Cubic Cu3Ti from first principles

Cu3Ti was derived from Cu3Al (I4/mmm) by replacing Al by Ti.

We optimised the atoms and lattice with plane-wave r2SCAN in our DFT code, keeping the symmetry. For comparison we relaxed it with the hybrid HSE06 (our DFT code).

Computing times, on virtual CPUs of a shared AMD EPYC server
Method | k-points | One run
r2SCAN (our DFT code) | 13×13×13 | 37 s on 1 CPU
revTPSS (VASP) | 13×13×13 | not given
r2SCAN-L (VASP) | 13×13×13 | not given
HSE06 (our DFT code) | 11×11×11 | 28 s on 8 CPUs
One run is the wall time to compute the 4-atom cell from scratch, at fixed geometry with those k-points, plus any analysis of its bands, orbitals and charges, which differs between methods.

The cell's proportions changed by 44% as it relaxed. A machine-learned potential finds that this structure, once disturbed, distorts and gains at least 29 meV per atom. The plasma energy is the unscreened one, from the bands' slopes on the Fermi surface, which was sampled on a fine grid of its own, and not on the k-mesh. It is not the plasmon's energy, which is shifted by transitions between bands. Among metals that have been measured, Drude fits to optical data mostly come within 10% of such values for simple and noble metals. They are up to about 40% lower for transition metals and their compounds, and lower still for strongly correlated ones. The product ρλ of resistivity and mean free path follows from the Fermi surface alone, which was sampled on a fine grid of its own, and not on the k-mesh. It assumes one mean free path λ for all electrons, and gives neither ρ nor λ by itself. The smaller it is, the less resistivity a thin film's or wire's surfaces add. As a guide to real films it is rough: among metals that have been measured, fits to resistivity against thickness match it for some, and are larger for most, at times tenfold. HSE06 tends to make a metal's bands too wide and its moments too large, so a GGA is often nearer to measurement.

The crystal is cubic (Fm-3m). Its primitive cell in POSCAR format:
Cu3Ti
1.0
-2.0732 2.0732 2.9319
2.0732 -2.0732 2.9319
2.0732 2.0732 -2.9319
Ti Cu
1 3
Direct
0.5 0.5 0
0 0 0
0.75 0.25 0.5
0.25 0.75 0.5

At 0 K, PBEsol in our DFT code finds no imaginary vibration at the zone centre, though the machine-learned potential PET-OMat-S finds it unstable, with imaginary vibration in a supercell of 32 atoms (down to 51i cm⁻¹).

Property | Method and value
Formation energy (eV/atom) | r2SCAN gives −0.072, HSE06 gives 0.010
Volume per atom (Å³) | r2SCAN gives 12.60, HSE06 gives 12.91
Drude plasma energy (mean over directions), in eV | r2SCAN gives 4.40
Resistivity times mean free path, ρλ (mean over directions), in 10⁻¹⁶ Ω m² | r2SCAN gives 10.15

It has no band gap in r2SCAN. It has none in HSE06 either. The force field EAM has no result, as it relaxes the parent to another structure.